Relaxed structures: TiHfCN

Shear strain was applied to TiHfCN between [1-100] and [0001]. The strain is the decrease of the right angle between them, in hundredths of a radian. Only the atoms relaxed in the strained cells.

TiHfCN (R3m), +0.75% shear strain between [1-100] and [0001], relaxed in PBEsol (Quantum ESPRESSO):
{"group": "Cm", "cell": {"a": 5.415, "b": 3.126, "c": 5.38, "beta": 109.17}, "sites": [["C", "2a", 0.2459, 0.5, 0.2368], ["Hf", "2a", 0.4993, 0, 0.4994], ["N", "2a", 0.2529, 0, 0.7599], ["Ti", "2a", 0.0019, 0, 0.0038]]}

TiHfCN (R3m), +1.5% shear strain between [1-100] and [0001], relaxed in PBEsol (Quantum ESPRESSO):
{"group": "Cm", "cell": {"a": 5.415, "b": 3.126, "c": 5.367, "beta": 108.79}, "sites": [["C", "2a", 0.2461, 0.5, 0.2368], ["Hf", "2a", 0.4988, 0, 0.4994], ["N", "2a", 0.2525, 0, 0.7599], ["Ti", "2a", 0.0025, 0, 0.0039]]}

TiHfCN (R3m), +2.25% shear strain between [1-100] and [0001], relaxed in PBEsol (Quantum ESPRESSO):
{"group": "Cm", "cell": {"a": 5.415, "b": 3.126, "c": 5.355, "beta": 108.41}, "sites": [["C", "2a", 0.2464, 0.5, 0.2368], ["Hf", "2a", 0.4983, 0, 0.4993], ["N", "2a", 0.2521, 0, 0.7599], ["Ti", "2a", 0.0032, 0, 0.0039]]}
